Relaxed structures: InS

In a sheet of InS, one S atom in 18 was replaced by Te or I. All runs used one cell of 36 atoms, in which the atoms and the in-plane lattice relaxed.

Te substituting for S in a sheet of InS, 1 in 18, relaxed in PBEsol (VASP):
36
Lattice="11.594 0 0 -5.797 10.0407 0 0 0 18.1635" pbc="T T F"
Te 0 2.231 6.067
S 3.909 2.233 6.528
S 7.685 2.233 6.528
S -1.956 5.615 6.528
S 1.956 5.615 6.528
S 5.797 5.578 6.531
S -3.845 8.886 6.528
S 3.845 8.886 6.528
S 0 8.925 6.551
In 1.982 1.087 7.675
In 5.797 1.11 7.736
In 9.612 1.087 7.675
In 0 4.52 7.675
In 3.866 4.463 7.706
In 7.728 4.463 7.706
In -1.927 7.812 7.736
In 1.927 7.812 7.736
In 5.797 7.808 7.706
In 1.939 1.112 10.455
In 5.797 1.11 10.509
In 9.655 1.112 10.455
In 0 4.47 10.455
In 3.865 4.463 10.483
In 7.729 4.463 10.483
In -1.928 7.812 10.509
In 1.928 7.812 10.509
In 5.797 7.809 10.483
S 0 2.231 11.615
S 3.854 2.231 11.66
S 7.74 2.231 11.66
S -1.927 5.569 11.66
S 1.927 5.569 11.66
S 5.797 5.578 11.661
S -3.87 8.934 11.66
S 0 8.925 11.695
S 3.87 8.934 11.66

I substituting for S in a sheet of InS, 1 in 18, spin-polarized, relaxed in PBEsol (VASP):
36
Lattice="11.6381 0 0 -5.8191 10.0789 0 0 0 18.1635" pbc="T T F"
I 0 2.24 6.179
S 3.901 2.247 6.491
S 7.737 2.247 6.491
S -1.957 5.614 6.491
S 1.957 5.614 6.491
S 5.819 5.599 6.513
S -3.875 8.937 6.491
S 3.875 8.937 6.491
S 0 8.959 6.493
In 5.819 1.108 7.682
In 3.884 4.482 7.687
In 7.755 4.482 7.687
In -1.929 7.845 7.682
In 1.929 7.845 7.682
In 5.819 7.834 7.687
In 2.162 0.992 7.786
In 9.476 0.992 7.786
In 0 4.736 7.786
In 5.819 1.113 10.467
In 3.88 4.48 10.469
In 7.758 4.48 10.469
In -1.933 7.843 10.467
In 1.933 7.843 10.467
In 5.819 7.838 10.469
In 1.951 1.113 10.555
In 9.687 1.113 10.555
In 0 4.493 10.555
S 5.819 5.599 11.629
S 0 8.959 11.638
S 0 2.24 11.671
S 3.896 2.252 11.656
S 7.742 2.252 11.656
S -1.958 5.608 11.656
S 1.958 5.608 11.656
S -3.881 8.938 11.656
S 3.881 8.938 11.656
